Tetragonal VCuIn from first principles

This crystal was derived from VCuAl (P4/nmm) by replacing Al by In.

How was it computed?
The geometry is from r2SCAN (VASP, 500 eV cutoff) under symmetry constraints. Single-point runs followed with optB86b-vdW (VASP). Values from PBEsol (GPAW) and the machine-learned potential PET-OMat-S follow a separate relaxation.

Computing times, on virtual CPUs of a shared Intel Xeon server
Method | k-points | One run
r2SCAN (VASP) | 12×12×5 | not given
r2SCAN (GPAW) | 12×12×5 | 2.1 min on 8 CPUs
PBEsol (GPAW) | 12×12×5 | 1.7 min on 4 CPUs
optB86b-vdW (VASP) | 12×12×5 | not given
OFR2 (VASP) | 12×12×5 | not given
PET-OMat-S | n/a | under 1 s on 1 CPU
PBEsol+DMFT (w2dynamics) | 14×14×6 | not given
One run is the wall time to compute the 6-atom cell from scratch, at fixed geometry with those k-points, plus any analysis of its bands, orbitals and charges, which differs between methods. DMFT's k-points and times are for primitive cells, which can have fewer atoms, and one run covers its bands and all the iterations of its loop.

The density of states is a broadened average over interpolated bands, and can be 20% or more from the value at the Fermi level itself. The k-mesh alone can make changes of about 3% in the density of states, so its trend here is hardly resolved.

What does the calculation predict?
Property | Method and value
Formation energy (eV/atom) | r2SCAN gives 0.018, PBEsol gives 0.017, PET-OMat-S gives 0.060
Volume per atom (Å³) | r2SCAN gives 15.34, PBEsol gives 15.04, PET-OMat-S gives 15.71
Bulk modulus (GPa) | PET-OMat-S gives 114
Density of states within 0.4 eV of E_F (states/eV per atom) | r2SCAN gives 0.51, PBEsol gives 0.57, optB86b-vdW gives 0.58

It has no band gap in r2SCAN, and the states at the Fermi level are mainly V d. Dynamical mean-field theory (PBEsol+DMFT in w2dynamics; U = 4.9 eV and J = 0.64 eV on V d) describes the paramagnet at 600 K. Such results depend on U and J. The paramagnet is a Fermi liquid. It has a mass enhancement of 1.3 and no large unscreened d moment.

What is known of its stability?
At 0 K, PET-OMat-S finds no imaginary vibration in a supercell of 24 atoms.

Where are the atoms?
The crystal is tetragonal (P4/nmm). Its primitive cell in extended XYZ format, in Å:
6
Lattice="0 0 3.1799 -3.1799 0 0 0 -9.1009 0" pbc="T T T"
In 0 -6.742 1.59
In -1.59 -2.358 0
V 0 -0.527 1.59
V -1.59 -8.574 0
Cu 0 -3.927 1.59
Cu -1.59 -5.174 0